Relaxed structures: Hf2Au3Cu

Films of Hf2Au3Cu with (110) faces were cut to different thicknesses. Each has the bulk's composition, and bare surfaces. The in-plane lattice was held at the bulk's, and all atoms relaxed.

Hf2Au3Cu (P4mm), relaxed in PBEsol:
{"group": "P4mm", "cell": {"a": 3.466, "c": 8.593}, "sites": [["Au", "1a", 0, 0, 0.656], ["Au", "1b", 0.5, 0.5, 0.1761], ["Au", "1b", 0.5, 0.5, 0.8298], ["Cu", "1a", 0, 0, 0.3257], ["Hf", "1a", 0, 0, 0.9998], ["Hf", "1b", 0.5, 0.5, 0.4916]]}

Hf2Au3Cu (P4mm), relaxed in r2SCAN+rVV10:
{"group": "P4mm", "cell": {"a": 3.476, "c": 8.61}, "sites": [["Au", "1a", 0, 0, 0.6557], ["Au", "1b", 0.5, 0.5, 0.1761], ["Au", "1b", 0.5, 0.5, 0.8303], ["Cu", "1a", 0, 0, 0.3257], ["Hf", "1a", 0, 0, 0.9998], ["Hf", "1b", 0.5, 0.5, 0.4915]]}

The (110) surface of Hf2Au3Cu (P4mm), 4.9 Å film, relaxed in r2SCAN:
12
Lattice="8.6335 0 0 0 4.9415 0 0 0 15.451" pbc="T T F"
Au 1.448 0 6.414
Au 2.996 2.471 6.396
Au 7.144 0 6.479
Cu 5.791 2.471 6.55
Hf 4.349 0 6.62
Hf 0.036 2.471 6.596
Hf 4.349 2.471 8.831
Hf 0.036 0 8.855
Cu 5.791 0 8.902
Au 1.448 2.471 9.037
Au 7.144 2.471 8.972
Au 2.996 0 9.056

The (110) surface of Hf2Au3Cu (P4mm), 4.9 Å film, relaxed in PBEsol:
12
Lattice="8.5926 0 0 0 4.9021 0 0 0 15.451" pbc="T T F"
Au 1.444 0 6.437
Au 2.977 2.451 6.415
Au 7.117 0 6.501
Hf 4.332 0 6.625
Hf 0.033 2.451 6.592
Cu 5.759 2.451 6.554
Hf 4.332 2.451 8.826
Hf 0.033 0 8.859
Cu 5.759 0 8.897
Au 2.977 0 9.036
Au 1.444 2.451 9.014
Au 7.117 2.451 8.95

The (110) surface of Hf2Au3Cu (P4mm), 4.9 Å film, relaxed in r2SCAN+rVV10:
12
Lattice="8.6096 0 0 0 4.9156 0 0 0 15.451" pbc="T T F"
Au 1.444 0 6.43
Au 2.987 2.458 6.407
Au 7.126 0 6.491
Hf 4.339 0 6.613
Hf 0.034 2.458 6.586
Cu 5.774 2.458 6.556
Hf 4.339 2.458 8.838
Hf 0.034 0 8.865
Cu 5.774 0 8.895
Au 2.987 0 9.044
Au 1.444 2.458 9.021
Au 7.126 2.458 8.96

The (110) surface of Hf2Au3Cu (P4mm), 7.4 Å film, relaxed in r2SCAN:
18
Lattice="8.6335 0 0 0 4.9415 0 0 0 17.9021" pbc="T T F"
Au 1.436 0 6.423
Au 3.007 2.471 6.418
Hf 4.346 0 6.518
Hf 0.019 2.471 6.473
Au 7.133 0 6.555
Cu 5.792 2.471 6.611
Hf 0.052 0 8.951
Au 3.008 0 8.951
Cu 5.778 0 8.951
Au 1.437 2.471 8.951
Hf 4.379 2.471 8.951
Au 7.174 2.471 8.951
Au 7.133 0 11.347
Cu 5.792 2.471 11.291
Hf 4.346 0 11.384
Hf 0.019 2.471 11.429
Au 1.436 0 11.479
Au 3.007 2.471 11.484

The (110) surface of Hf2Au3Cu (P4mm), 7.4 Å film, relaxed in PBEsol:
18
Lattice="8.5926 0 0 0 4.9021 0 0 0 17.9021" pbc="T T F"
Au 1.433 0 6.455
Hf 4.329 0 6.535
Hf 0.017 2.451 6.486
Au 2.986 2.451 6.452
Au 7.104 0 6.575
Cu 5.764 2.451 6.618
Hf 0.045 0 8.951
Au 2.987 0 8.951
Cu 5.751 0 8.951
Au 1.434 2.451 8.951
Hf 4.363 2.451 8.951
Au 7.141 2.451 8.951
Au 7.104 0 11.327
Cu 5.764 2.451 11.284
Au 1.433 0 11.447
Hf 4.329 0 11.367
Hf 0.017 2.451 11.416
Au 2.986 2.451 11.45

The (110) surface of Hf2Au3Cu (P4mm), 7.4 Å film, relaxed in r2SCAN+rVV10:
18
Lattice="8.6096 0 0 0 4.9156 0 0 0 17.9021" pbc="T T F"
Au 1.434 0 6.439
Au 2.995 2.458 6.436
Hf 4.335 0 6.519
Hf 0.018 2.458 6.472
Au 7.114 0 6.57
Cu 5.776 2.458 6.621
Hf 0.051 0 8.951
Au 2.998 0 8.951
Cu 5.762 0 8.951
Au 1.434 2.458 8.951
Hf 4.369 2.458 8.951
Au 7.156 2.458 8.951
Au 7.114 0 11.332
Cu 5.776 2.458 11.281
Hf 4.335 0 11.383
Hf 0.018 2.458 11.43
Au 1.434 0 11.463
Au 2.995 2.458 11.466

The (110) surface of Hf2Au3Cu (P4mm), 9.8 Å film, relaxed in r2SCAN:
24
Lattice="8.6335 0 0 0 4.9415 0 0 0 20.3531" pbc="T T F"
Au 1.441 0 6.398
Au 2.996 2.471 6.395
Hf 4.344 0 6.512
Au 7.12 0 6.517
Hf 0.014 2.471 6.468
Cu 5.81 2.471 6.588
Hf 0.029 0 8.85
Au 1.442 2.471 8.948
Hf 4.387 2.471 8.864
Au 3.002 0 8.966
Cu 5.792 0 8.991
Au 7.153 2.471 9.009
Au 7.153 0 11.344
Au 1.442 0 11.405
Au 3.002 2.471 11.387
Cu 5.792 2.471 11.362
Hf 4.387 0 11.49
Hf 0.029 2.471 11.503
Cu 5.81 0 13.765
Hf 4.344 2.471 13.842
Au 7.12 2.471 13.836
Hf 0.014 0 13.885
Au 2.996 0 13.958
Au 1.441 2.471 13.955

The (110) surface of Hf2Au3Cu (P4mm), 9.8 Å film, relaxed in PBEsol:
24
Lattice="8.5926 0 0 0 4.9021 0 0 0 20.3531" pbc="T T F"
Au 1.438 0 6.439
Au 2.975 2.451 6.44
Hf 4.326 0 6.537
Hf 0.011 2.451 6.492
Au 7.09 0 6.551
Cu 5.778 2.451 6.607
Hf 0.027 0 8.869
Hf 4.37 2.451 8.881
Au 2.981 0 8.975
Cu 5.765 0 8.993
Au 1.443 2.451 8.957
Au 7.12 2.451 9.014
Au 7.12 0 11.339
Au 1.443 0 11.396
Au 2.981 2.451 11.378
Cu 5.765 2.451 11.36
Hf 4.37 0 11.472
Hf 0.027 2.451 11.484
Cu 5.778 0 13.746
Hf 4.326 2.451 13.816
Au 7.09 2.451 13.802
Hf 0.011 0 13.861
Au 2.975 0 13.913
Au 1.438 2.451 13.914

The (110) surface of Hf2Au3Cu (P4mm), 9.8 Å film, relaxed in r2SCAN+rVV10:
24
Lattice="8.6096 0 0 0 4.9156 0 0 0 20.3531" pbc="T T F"
Au 1.438 0 6.422
Au 2.984 2.458 6.421
Hf 4.333 0 6.518
Au 7.1 0 6.54
Hf 0.011 2.458 6.474
Cu 5.793 2.458 6.604
Hf 0.029 0 8.862
Hf 4.377 2.458 8.875
Au 2.991 0 8.97
Cu 5.777 0 8.994
Au 1.441 2.458 8.953
Au 7.134 2.458 9.014
Au 7.134 0 11.34
Au 1.441 0 11.4
Au 2.991 2.458 11.383
Cu 5.777 2.458 11.359
Hf 4.377 0 11.478
Hf 0.029 2.458 11.491
Cu 5.793 0 13.749
Hf 4.333 2.458 13.835
Au 7.1 2.458 13.813
Hf 0.011 0 13.88
Au 2.984 0 13.932
Au 1.438 2.458 13.931
